Orthorhombic BaZrSi2O7 from first principles

BaZrSi2O7 was derived from BaHfGe2O7 (Imma; itself made from La2Sn2O7 by substitution) by replacing Hf by Zr, then replacing Ge by Si.

How was it computed?
Structure relaxed by PBEsol in the program VASP. Also run on that structure: the hybrid HSE06@PBE (GPAW). Relaxed separately: the machine-learned potential SevenNet-l3i5+D3(BJ).

Computing times, on virtual CPUs of a shared server
Method | k-points | One run
PBEsol (VASP) | 4×4×4 | not given
HSE06@PBE (GPAW) | 2×2×2 | 3.5 min on 4 CPUs
SevenNet-l3i5+D3(BJ) | n/a | 1.4 s on 1 CPU
One run is the wall time to compute the 22-atom cell from scratch, at fixed geometry with those k-points, plus any analysis of its bands, orbitals and charges, which differs between methods.

A machine-learned potential finds that this structure, once disturbed, distorts and gains at least 79 meV per atom.

Where are the atoms?
{"space_group": "Imma (No. 74)", "abc_angstrom": [6.578, 7.068, 10.161], "angles": [90, 90, 90], "sites": [["O", "4e", 0, 0.25, 0.5779], ["O", "4e", 0, 0.25, 0.3055], ["O", "4e", 0, 0.75, 0.0531], ["O", "16j", 0.2102, 0.0625, 0.1168], ["Si", "4a", 0, 0, 0], ["Si", "4c", 0.25, 0.25, 0.25], ["Ba", "4d", 0.25, 0.25, 0.75], ["Zr", "4b", 0, 0, 0.5]]}

What does the calculation predict?
Band gap (eV): PBEsol gives 2.12, HSE06@PBE gives 4.09
Formation energy (eV/atom): PBEsol gives −2.806, SevenNet-l3i5+D3(BJ) gives −2.737
Volume per atom (Å³): PBEsol gives 10.74, SevenNet-l3i5+D3(BJ) gives 10.77
Bulk modulus (GPa): SevenNet-l3i5+D3(BJ) gives 219

In PBEsol the gap is direct; the valence edge is mainly O p; the conduction edge is mainly Zr d.

What is known of its stability?
At 0 K, SevenNet-l3i5+D3(BJ) finds it unstable, with imaginary vibration at the zone centre (down to 129i cm⁻¹).